Computed properties of Ti3V2CrN6 (C2/m)

This crystal was built from TiCrN2 (R-3m) by replacing 66.7% of the Cr by V in an ordered pattern.

Structure relaxed by r2SCAN in our DFT code. Relaxed separately: the hybrid HSE06 (our DFT code) and PBEsol (our DFT code).

Computing times, on virtual CPUs of a shared AMD EPYC server
Method | k-points | One run
r2SCAN (our DFT code) | 8×8×8 | 96 s on 2 CPUs
PBEsol (our DFT code) | 8×8×8 | 1.9 min on 1 CPU
r2SCAN+rVV10 (our DFT code) | 8×8×8 | 85 s on 2 CPUs
HSE06 (our DFT code) | 8×8×8 | 1.7 min on 16 CPUs
HSE06 (VASP) | 4×5×5 | not given
One run is the wall time to compute the 12-atom cell from scratch, at fixed geometry with those k-points, plus any analysis of its bands, orbitals and charges, which differs between methods.

r2SCAN tends to overstate a metal's moments. HSE06 tends to make a metal's bands too wide and its moments too large, so a GGA is often nearer to measurement. Bulk Ti3V2CrN6 was computed with parallel spins. At its relaxed geometry under PBEsol, the lower of two antiparallel starts ends within 15 meV per magnetic atom, so the true order is left open. That test may not hold for r2SCAN, which finds much larger moments.

Property | r2SCAN | HSE06 | PBEsol
Formation energy (eV/atom) | −1.501 | −1.464 | −1.437
Spin moment per atom (μB) | 0.38 | 0.43 | 0.14
Volume per atom (Å³) | 9.23 | 9.20 | 8.84
Bulk modulus (GPa) | n/a | n/a | 309

It has no band gap in r2SCAN, and the states at the Fermi level are mainly V d and Ti d. It has none in HSE06 either. PBEsol+DMFT in the program w2dynamics has no result, as it moved more charge than its fixed density allows.

At 0 K, r2SCAN finds it unstable, with imaginary vibration at the zone centre (down to 242i cm⁻¹), though PBEsol finds no imaginary vibration at the zone centre.

The crystal is monoclinic (C2/m). Its primitive cell in POSCAR format:
Ti3V2CrN6
1.0
0 1.7042 -4.7735
0 5.1219 0.0033
4.5274 2.561 0.0016
N Ti Cr V
6 3 1 2
Direct
0.2458 0.2488 0
0.2478 0.5881 0.3268
0.2478 0.915 0.6732
0.7542 0.7512 0
0.7522 0.085 0.3268
0.7522 0.4119 0.6732
0.5 0.8345 0.331
0.5 0.1655 0.669
0.5 0.5 0
0 0 0
0 0.3284 0.3431
0 0.6716 0.6569